Monoclinic CdFeSSe from first principles

CdFeSSe was derived from CdMnSSe (P3m1; itself made from CdSe by substitution) by replacing Mn by Fe.

VASP relaxed the cell in PBEsol, with PBE PAW potentials (S, Fe, Se, Cd), a 500 eV cutoff, Gaussian smearing of 0.1 eV. That geometry also served for r2SCAN (VASP).

Computing times, on virtual CPUs of a shared Intel Xeon server
Method | k-points | One run
PBEsol (VASP) | 10×6×10 | 3.1 min on 16 CPUs
r2SCAN (VASP) | 10×6×10 | 17 min on 12 CPUs
One run is the wall time to compute the 8-atom cell from scratch, at fixed geometry with those k-points, plus any analysis of its bands, orbitals and charges, which differs between methods.

The formation energy's elemental references include the S8 molecule. The density of states is a broadened average over interpolated bands, and can be 20% or more from the value at the Fermi level itself. Bulk CdFeSSe was computed with one antiparallel order, which can lower its symmetry. At its relaxed geometry under PBEsol, the parallel order ends about 145 meV per magnetic atom higher, and no other order was tried.

Property | PBEsol | r2SCAN
Band gap (eV) | 0.00 | 0.46
Formation energy (eV/atom) | −0.268 | n/a
Volume per atom (Å³) | 22.72 | n/a
Density of states within 0.4 eV of E_F (states/eV per atom) | 0.76 | n/a

It has no band gap in PBEsol, and the states at the Fermi level are mainly Fe d.

The machine-learned potential SevenNet-l3i5 relaxes the crystal into a higher symmetry, or very nearly so.

data_CdFeSSe
_symmetry_space_group_name_H-M 'Cm'
_symmetry_Int_Tables_number 8
_cell_length_a 6.84
_cell_length_b 3.991
_cell_length_c 6.661
_cell_angle_alpha 90
_cell_angle_beta 90.82
_cell_angle_gamma 90
loop_
_atom_site_label
_atom_site_fract_x
_atom_site_fract_y
_atom_site_fract_z
S1 0.0033 0 0.8474
Fe1 0.9956 0 0.5083
Se1 0.6633 0 0.3956
Cd1 0.6711 0 0.0004